Crystal record: Pt2Cu2Ga (R-3m)

Pt2Cu2Ga was derived from Pt2Cu2Al (R-3m; itself made from Cu by substitution) by replacing Al by Ga.

Method
We optimised the atoms and lattice with plane-wave r2SCAN in our DFT code, keeping the symmetry. For comparison we relaxed it with the hybrid HSE06 (our DFT code), PBEsol (our DFT code) and the machine-learned potential PET-OMat-S.

Computing times, on virtual CPUs of a shared AMD EPYC server
Method | k-points | One run
r2SCAN (our DFT code) | 16×16×16 | 2.4 min on 1 CPU
PBEsol (our DFT code) | 16×16×16 | 93 s on 1 CPU
mBEEF (VASP) | 16×16×16 | not given
r2SCAN+rVV10 (our DFT code) | 16×16×16 | 81 s on 1 CPU
HSE06 (our DFT code) | 13×13×13 | 52 s on 16 CPUs
HISS (our DFT code) | 13×13×13 | 58 s on 16 CPUs
PET-OMat-S | n/a | under 1 s on 1 CPU
One run is the wall time to compute the 5-atom cell from scratch, at fixed geometry with those k-points, plus any analysis of its bands, orbitals and charges, which differs between methods.

HSE06 tends to make a metal's bands too wide and its moments too large, so a GGA is often nearer to measurement. The density of states is a broadened average over interpolated bands, and can be 20% or more from the value at the Fermi level itself.

Structure
data_Pt2Cu2Ga
_symmetry_space_group_name_H-M 'R-3m'
_symmetry_Int_Tables_number 166
_cell_length_a 2.738
_cell_length_b 2.738
_cell_length_c 32.034
_cell_angle_alpha 90
_cell_angle_beta 90
_cell_angle_gamma 120
loop_
_atom_site_label
_atom_site_fract_x
_atom_site_fract_y
_atom_site_fract_z
Ga1 0 0 0.5
Cu1 0 0 0.1035
Pt1 0 0 0.2957

Stability
At 0 K, PBEsol finds no imaginary vibration at the zone centre.

Properties
Property | r2SCAN | HSE06 | PBEsol | PET-OMat-S
Formation energy (eV/atom) | −0.086 | −0.125 | −0.086 | −0.093
Volume per atom (Å³) | 13.87 | 14.03 | 13.67 | 14.24
Bulk modulus (GPa) | 184 | n/a | 191 | 150
Density of states at E_F (states/eV per atom) | 0.53 | 0.43 | 0.56 | n/a
Shear modulus (GPa) | 54 | n/a | 58 | 47
Debye temperature from elasticity (K) | 273 | n/a | 282 | 256
Highest phonon at Γ (cm⁻¹) | n/a | n/a | 245 | 227

It has no band gap in r2SCAN. It has none in HSE06 or HISS either.